Computed properties of CsGeP (P3m1)

CsGeP was derived from NaGeP (P3m1) by replacing Na by Cs.

Structure relaxed by r2SCAN in the program VASP. Also run on that structure: G0W0@HSE06 (VASP).

Computing times, on virtual CPUs of a shared Intel Xeon server
Method | k-points | One run
r2SCAN (VASP) | 9×9×5 | not given
SCAN (GPAW) | 9×9×5 | 99 s on 2 CPUs
M06-2X (VASP) | 5×5×3 | not given
HSE06 (VASP) | 5×5×3 | not given
G0W0@HSE06 (VASP) | 4×4×2 | not given
QSGW (VASP) | 4×4×2 | not given
RPA@r2SCAN (VASP) | n/a | not given
One run is the wall time to compute the 3-atom cell from scratch, at fixed geometry with those k-points, plus any analysis of its bands, orbitals and charges, which differs between methods. The RPA's time for a cell covers about twenty starts of its program, on the primitive cell and several k-meshes, which count as one run.

The G0W0@HSE06 gap is rough, as its basis and k-mesh aren't fully converged. The formation energy's elemental references include orthorhombic P. A mobility here is the drift mobility that phonons alone allow, with no impurities, defects or alloy disorder; a Hall mobility can be 0.6 to 2 times that. It is from the Boltzmann equation at the r2SCAN geometry, with bands fitted to a separate HSE06 run and spin–orbit coupling added. The phonons and couplings are PBEsol's, as the program for them takes no meta-GGA. The phonons are adjusted to match the speeds of sound and zone-centre vibrations of r2SCAN (VASP), and PBEsol's permittivity is lowered by a rule tuned to measured ones. In tests with r2SCAN the mobility was 0.7 to 1.2 times the highest measured one for the purest crystals (Si, Ge, GaAs and InP). Across 33 crystals this ratio was typically 1.3, as it was with PBEsol, and between 0.8 and 5 in four cases out of five. A change of under about 10% can be numerical. For electrons, two kinds of valley lie so close in energy that HSE06's usual error could change the mobility greatly.

data_CsGeP
_symmetry_space_group_name_H-M 'P3m1'
_symmetry_Int_Tables_number 156
_cell_length_a 3.874
_cell_length_b 3.874
_cell_length_c 6.717
_cell_angle_alpha 90
_cell_angle_beta 90
_cell_angle_gamma 120
loop_
_atom_site_label
_atom_site_fract_x
_atom_site_fract_y
_atom_site_fract_z
Cs1 0 0 0.0037
P1 0.6667 0.3333 0.6091
Ge1 0.3333 0.6667 0.4458

Property | Method and value
Band gap (eV) | r2SCAN gives 0.55, G0W0@HSE06 gives 0.85
Formation energy (eV/atom) | r2SCAN gives −0.282
Volume per atom (Å³) | r2SCAN gives 29.10
Electron mobility at 300 K (mean over directions), in cm²/(V s) | r2SCAN gives 406

In r2SCAN the gap is indirect. QSGW tends to overestimate gaps. The self-consistent QSGW in the program VASP gives a band gap of 0.97 eV. M06-2X typically makes a semiconductor's gap 2.3 eV too wide. The hybrid M06-2X in the program VASP disagrees on the band gap, giving 2.69 eV. PBEsol in the program Quantum ESPRESSO disagrees on the band gap, giving 0.28 eV.

At 0 K, r2SCAN finds no imaginary vibration at the zone centre. The RPA's numerical error is about 5 meV per atom in a crystal with a clear gap and 15 in one without, or at times three times that, so it doesn't resolve smaller differences. In RPA@r2SCAN (VASP), at the r2SCAN geometry, this crystal's formation energy from the elements is −0.285 eV/atom.